Orthorhombic Nb2Ga3Si from first principles

This crystal was derived from VSn2 (Fddd) by replacing Sn by Ga, then replacing 25% of the Ga by Si in an ordered pattern, then replacing V by Nb.

How was it computed?
The geometry is from r2SCAN (VASP, 500 eV cutoff) under symmetry constraints. Values from PBEsol (GPAW) and the machine-learned potential SevenNet-0 follow a separate relaxation.

Computing times, on virtual CPUs of a shared Intel Xeon server
Method | k-points | One run
r2SCAN (VASP) | 7×7×7 | not given
r2SCAN (GPAW) | 7×7×7 | 8.9 min on 8 CPUs
PBEsol (GPAW) | 7×7×7 | 2.6 min on 8 CPUs
SevenNet-0 | n/a | under 1 s on 1 CPU
One run is the wall time to compute the 12-atom cell from scratch, at fixed geometry with those k-points, plus any analysis of its bands, orbitals and charges, which differs between methods.

An atom moved by 1.4 Å as the cell relaxed, so its bonds may not be those that it was built with. The density of states is a broadened average over interpolated bands, and can be 20% or more from the value at the Fermi level itself.

Where are the atoms?
The crystal is orthorhombic (Fddd). Its primitive cell in extended XYZ format, in Å:
12
Lattice="2.6495 4.2916 0 -2.6495 4.2916 0 2.6495 0 8.3534" pbc="T T T"
Nb 2.65 6.437 5.395
Nb 3.974 4.292 7.136
Nb 0 6.437 2.959
Nb -1.325 4.292 1.218
Si 1.325 0 4.177
Si 0 6.437 0
Ga 0 2.146 0
Ga 1.325 4.292 4.177
Ga 0 2.146 2.618
Ga 1.325 4.292 1.558
Ga 2.65 2.146 5.735
Ga 1.325 4.292 6.795

What does the calculation predict?
Property | Method and value
Formation energy (eV/atom) | r2SCAN gives −0.249, PBEsol gives −0.297, SevenNet-0 gives −0.351
Volume per atom (Å³) | r2SCAN gives 15.83, PBEsol gives 15.64, SevenNet-0 gives 16.13
Bulk modulus (GPa) | SevenNet-0 gives 173
Density of states within 0.4 eV of E_F (states/eV per atom) | r2SCAN gives 0.40, PBEsol gives 0.44

It has no band gap in r2SCAN, and the states at the Fermi level are mainly Nb d.

What is known of its stability?
At 0 K, SevenNet-0 finds no imaginary vibration in a supercell of 48 atoms.